Trigonal TaVWC2 from first principles

This crystal was built from HfVWC2 (R3m; itself made from Ta2VC2 by substitution) by replacing Hf by Ta.

Structure relaxed by PBEsol in the program VASP. Relaxed separately: the machine-learned potential PET-OMAD-S.

Computing times, on virtual CPUs of a shared server
Method | k-points | One run
PBEsol (VASP) | 14×14×14 | 3.1 min on 1 CPU
SCAN (VASP) | 14×14×14 | 2.3 min on 4 CPUs
PET-OMAD-S | n/a | under 1 s on 1 CPU
One run is the wall time to compute the 5-atom cell from scratch, at fixed geometry with those k-points, plus any analysis of its bands, orbitals and charges, which differs between methods.

The formation energy's elemental references include diamond-cubic C. The plasma energy is the unscreened one, from the bands' slopes on the Fermi surface, which was sampled on a fine grid of its own, and not on the k-mesh. It is not the plasmon's energy, which is shifted by transitions between bands. Among metals that have been measured, Drude fits to optical data mostly come within 10% of such values for simple and noble metals. They are up to about 40% lower for transition metals and their compounds, and lower still for strongly correlated ones. The mean over directions is a root mean square. Spin-orbit coupling can matter with Ta and W: in tests on metals with 5d elements, it lowered the plasma energy by 5% typically and 17% at most. The product ρλ of resistivity and mean free path follows from the Fermi surface alone, which was sampled on a fine grid of its own, and not on the k-mesh. It assumes one mean free path λ for all electrons, and gives neither ρ nor λ by itself. The smaller it is, the less resistivity a thin film's or wire's surfaces add. As a guide to real films it is rough: among metals that have been measured, fits to resistivity against thickness match it for some, and are larger for most, at times tenfold. The mean over directions is a harmonic one. Spin-orbit coupling can matter with Ta and W: in tests on W and Pt, it raised ρλ by 10 to 25%.

Property | PBEsol | PET-OMAD-S
Formation energy (eV/atom) | −0.413 | −0.439
Volume per atom (Å³) | 11.28 | 11.27
Drude plasma energy (mean over directions), in eV | 5.58 | n/a
Resistivity times mean free path, ρλ (mean over directions), in 10⁻¹⁶ Ω m² | 7.9 | n/a

It has no band gap in PBEsol, and the states at the Fermi level are mainly V d, W d and Ta d.

At 0 K, PET-OMAD-S finds no imaginary vibration in a supercell of 80 atoms.

Trigonal, R3m (No. 160, hexagonal axes), with a = 3.020 Å, c = 21.425 Å
C 3a (0, 0, 0.3899), 3a (0, 0, 0.6120)
V 3a (0, 0, 0)
Ta 3a (0, 0, 0.2208)
W 3a (0, 0, 0.7773)